FeCo2Pt4 (R-3m)

This crystal was built from FeCo2Ni4 (R-3m; itself made from Ni by substitution) by replacing Ni by Pt.

We optimised the atoms and lattice with plane-wave PBEsol in VASP, keeping the symmetry. For comparison we relaxed it with the machine-learned potential PET-OMat-S.

Computing times, on virtual CPUs of a shared Intel Xeon (Granite Rapids) server
Method | k-points | One run
PBEsol (VASP) | 16×16×16 | 4.9 min on 16 CPUs
PET-OMat-S | n/a | under 1 s on 1 CPU
One run is the wall time to compute the 7-atom cell from scratch, at fixed geometry with those k-points, plus any analysis of its bands, orbitals and charges, which differs between methods.

The density of states is a broadened average over interpolated bands, and can be 20% or more from the value at the Fermi level itself. The spins were started parallel, and another order may lie lower.

The crystal is trigonal (R-3m). Its primitive cell in extended XYZ format, in Å:
7
Lattice="1.3443 2.3284 0 -1.3443 2.3284 0 0 -1.5522 15.1026" pbc="T T T"
Fe 0 1.552 7.551
Co 0 3.104 11.832
Co 0 0 3.271
Pt 0 1.552 13.891
Pt 0 0 9.7
Pt 0 3.104 5.403
Pt 0 1.552 1.211

At 0 K, PET-OMat-S finds no imaginary vibration at the zone centre.

Property | PBEsol | PET-OMat-S
Formation energy (eV/atom) | −0.055 | −0.081
Spin moment per atom (μB) | 1.12 | n/a
Volume per atom (Å³) | 13.51 | 14.05
Bulk modulus (GPa) | n/a | 198
Density of states at E_F (states/eV per atom) | 0.98 | n/a

It has no band gap in PBEsol, and the states at the Fermi level are mainly Co d and Pt d.